Relaxed structures: Sc4Co

In Sc4Co, a fraction x of the Co atoms was replaced by Ir. Every composition used one cell of 10 atoms with 2 of these sites, and the atoms and the lattice relaxed.

Sc4Co (P-1), relaxed in r2SCAN (our DFT code):
{"group": "P-1", "cell": {"a": 3.22, "b": 5.917, "c": 5.92, "alpha": 85.81, "beta": 74.22, "gamma": 74.22}, "sites": [["Co", "1a", 0, 0, 0], ["Sc", "2i", 0.243, 0.1803, 0.3336], ["Sc", "2i", 0.4231, 0.3333, 0.8203]]}

Sc4Co (P-1), relaxed in PBEsol (our DFT code):
{"group": "P-1", "cell": {"a": 3.192, "b": 5.824, "c": 5.826, "alpha": 85.73, "beta": 74.1, "gamma": 74.11}, "sites": [["Co", "1a", 0, 0, 0], ["Sc", "2i", 0.2418, 0.1814, 0.3349], ["Sc", "2i", 0.4232, 0.3346, 0.8189]]}

Sc4Co (P-1), relaxed in vdW-DF3-opt1 (Quantum ESPRESSO):
{"group": "P-1", "cell": {"a": 3.192, "b": 5.8, "c": 5.804, "alpha": 85.73, "beta": 74.05, "gamma": 74.04}, "sites": [["Co", "1a", 0, 0, 0], ["Sc", "2i", 0.2409, 0.182, 0.3362], ["Sc", "2i", 0.4227, 0.3356, 0.8189]]}

Sc4Co (P-1), relaxed in r2SCAN+rVV10 (our DFT code):
{"group": "P-1", "cell": {"a": 3.213, "b": 5.893, "c": 5.897, "alpha": 85.79, "beta": 74.2, "gamma": 74.19}, "sites": [["Co", "1a", 0, 0, 0], ["Sc", "2i", 0.2425, 0.1808, 0.3343], ["Sc", "2i", 0.423, 0.334, 0.8199]]}

Sc4Co (started in P-1), relaxed in HSE06 (our DFT code):
{"group": "C2/m", "cell": {"a": 11.374, "b": 3.229, "c": 8.041, "beta": 134.91}, "sites": [["Co", "2a", 0, 0, 0], ["Sc", "4i", 0.0785, 0.5, 0.3361], ["Sc", "4i", 0.2433, 0, 0.8222]]}

Sc8CoIr (P-1), relaxed in PBEsol (our DFT code):
{"group": "P-1", "cell": {"a": 5.837, "b": 5.841, "c": 6.489, "alpha": 73.93, "beta": 73.91, "gamma": 85.7}, "sites": [["Co", "1b", 0, 0, 0.5], ["Ir", "1a", 0, 0, 0], ["Sc", "2i", 0.1806, 0.3397, 0.6161], ["Sc", "2i", 0.1835, 0.3443, 0.1213], ["Sc", "2i", 0.3389, 0.8172, 0.7069], ["Sc", "2i", 0.3433, 0.8214, 0.2127]]}

Sc8CoIr (P-1), relaxed in vdW-DF3-opt1 (Quantum ESPRESSO):
{"group": "P-1", "cell": {"a": 5.813, "b": 5.818, "c": 6.504, "alpha": 73.83, "beta": 73.81, "gamma": 85.65}, "sites": [["Co", "1b", 0, 0, 0.5], ["Ir", "1a", 0, 0, 0], ["Sc", "2i", 0.1808, 0.3412, 0.6151], ["Sc", "2i", 0.1842, 0.3461, 0.1212], ["Sc", "2i", 0.3401, 0.8169, 0.7059], ["Sc", "2i", 0.3449, 0.8213, 0.213]]}

Sc8CoIr (P-1), relaxed in r2SCAN+rVV10 (our DFT code):
{"group": "P-1", "cell": {"a": 5.911, "b": 5.912, "c": 6.525, "alpha": 74.02, "beta": 74.01, "gamma": 85.67}, "sites": [["Co", "1b", 0, 0, 0.5], ["Ir", "1a", 0, 0, 0], ["Sc", "2i", 0.18, 0.3383, 0.6171], ["Sc", "2i", 0.1821, 0.3412, 0.1222], ["Sc", "2i", 0.3381, 0.8177, 0.7075], ["Sc", "2i", 0.341, 0.8208, 0.2129]]}

Sc8CoIr (P-1), relaxed in HSE06 (our DFT code):
{"group": "P-1", "cell": {"a": 5.933, "b": 5.945, "c": 6.55, "alpha": 74.05, "beta": 74.02, "gamma": 85.8}, "sites": [["Co", "1b", 0, 0, 0.5], ["Ir", "1a", 0, 0, 0], ["Sc", "2i", 0.179, 0.3387, 0.6177], ["Sc", "2i", 0.1812, 0.3411, 0.122], ["Sc", "2i", 0.3379, 0.8205, 0.7073], ["Sc", "2i", 0.3408, 0.8232, 0.212]]}

Sc4Ir (P-1), relaxed in r2SCAN (our DFT code):
{"group": "P-1", "cell": {"a": 3.33, "b": 5.94, "c": 5.941, "alpha": 85.51, "beta": 73.74, "gamma": 73.73}, "sites": [["Ir", "1a", 0, 0, 0], ["Sc", "2i", 0.2384, 0.1805, 0.3427], ["Sc", "2i", 0.4188, 0.3427, 0.8196]]}

Sc4Ir (P-1), relaxed in PBEsol (our DFT code):
{"group": "P-1", "cell": {"a": 3.302, "b": 5.843, "c": 5.845, "alpha": 85.46, "beta": 73.61, "gamma": 73.6}, "sites": [["Ir", "1a", 0, 0, 0], ["Sc", "2i", 0.2359, 0.1814, 0.3467], ["Sc", "2i", 0.4172, 0.3465, 0.819]]}

Sc4Ir (P-1), relaxed in vdW-DF3-opt1 (Quantum ESPRESSO):
{"group": "P-1", "cell": {"a": 3.313, "b": 5.823, "c": 5.825, "alpha": 85.4, "beta": 73.49, "gamma": 73.48}, "sites": [["Ir", "1a", 0, 0, 0], ["Sc", "2i", 0.2349, 0.1818, 0.3483], ["Sc", "2i", 0.4167, 0.348, 0.8185]]}

Sc4Ir (P-1), relaxed in r2SCAN+rVV10 (our DFT code):
{"group": "P-1", "cell": {"a": 3.323, "b": 5.913, "c": 5.913, "alpha": 85.48, "beta": 73.7, "gamma": 73.69}, "sites": [["Ir", "1a", 0, 0, 0], ["Sc", "2i", 0.2376, 0.1809, 0.3439], ["Sc", "2i", 0.4185, 0.3439, 0.8191]]}
